PdAuSn4Bi4 (C2)

PdAuSn4Bi4 was built from PdAuSn8 (C2; itself made from AuSn4 by substitution) by making a 1 + 1 superlattice of Sn and Bi (010) planes (on the ordered crystal's own axes).

Method
VASP relaxed the cell in r2SCAN, with PBE PAW potentials (Pd, Sn_d, Au, Bi_d), a 450 eV cutoff, Gaussian smearing of 0.1 eV. A copy was also relaxed with PBEsol (VASP) and the machine-learned potential MACE-MPA-0.

Computing times, on virtual CPUs of a shared server
Method | k-points | One run
r2SCAN (VASP) | 6×5×6 | not given
r2SCAN (GPAW) | 6×5×6 | 7.2 min on 8 CPUs
PBEsol (VASP) | 6×5×6 | not given
SCAN (VASP) | 6×5×6 | not given
MACE-MPA-0 | n/a | under 1 s on 1 CPU
One run is the wall time to compute the 10-atom cell from scratch, at fixed geometry with those k-points, plus any analysis of its bands, orbitals and charges, which differs between methods.

A machine-learned potential finds that this structure, once disturbed, distorts and gains at least 7 meV per atom. The density of states is a broadened average over interpolated bands, and can be 20% or more from the value at the Fermi level itself.

Properties
Formation energy (eV/atom): r2SCAN gives −0.015, PBEsol gives −0.132, MACE-MPA-0 gives −0.116
Volume per atom (Å³): r2SCAN gives 27.09, PBEsol gives 26.25, MACE-MPA-0 gives 28.03
Bulk modulus (GPa): MACE-MPA-0 gives 26
Density of states within 0.4 eV of E_F (states/eV per atom): r2SCAN gives 0.45, PBEsol gives 0.47

It has no band gap in r2SCAN.

Stability
At 0 K, MACE-MPA-0 finds no imaginary vibration in a supercell of 80 atoms.

Structure
The crystal is monoclinic, C2 (No. 5), with a = 6.649 Å, b = 12.213 Å, c = 6.674 Å, β = 90.8°. Its sites are Pd 2a (0, 0.0158, 0); Bi 4c (0.190, 0.3736, 0.170), 4c (0.320, 0.3766, 0.677); Sn 4c (0.153, 0.1328, 0.673), 4c (0.330, 0.1316, 0.149); Au 2b (0, 0.5355, 1/2).